Relaxed structures: TaSnTe4

Sheets with different numbers of (100) layers were taken from layered TaSnTe4, stacked as in the bulk. Indices refer to the conventional cell of the ordered crystal (P2/m). Each sheet stands free in vacuum, and its atoms and in-plane lattice relaxed.

TaSnTe4 (P2/m), relaxed in rVV10:
{"group": "P2/m", "cell": {"a": 6.473, "b": 3.895, "c": 7.608, "beta": 93.32}, "sites": [["Sn", "1f", 0, 0.5, 0.5], ["Ta", "1a", 0, 0, 0], ["Te", "2m", 0.272, 0, 0.3026], ["Te", "2n", 0.2604, 0.5, 0.8544]]}

A sheet of TaSnTe4 (P2/m), 1 layer, relaxed in rVV10:
6
Lattice="7.4706 0 0 0 3.8639 0 0 0 16.4487" pbc="T T F"
Te 2.177 0 6.448
Te 6.29 1.932 6.502
Ta 0 0 8.224
Sn 3.735 1.932 8.224
Te 1.181 1.932 9.947
Te 5.293 0 10.001

A sheet of TaSnTe4 (P2/m), 2 layers, relaxed in rVV10:
12
Lattice="7.5093 0 0 0 3.874 0 0 0 22.7699" pbc="T T F"
Te 2.12 0 6.308
Te 6.403 1.937 6.402
Sn 3.794 1.937 7.93
Ta 7.494 0 8.233
Te 5.255 0 9.84
Te 1.255 1.937 9.828
Te 2.591 0 12.93
Te 6.592 1.937 12.942
Ta 0.352 0 14.537
Sn 4.052 1.937 14.84
Te 1.443 1.937 16.368
Te 5.727 0 16.462
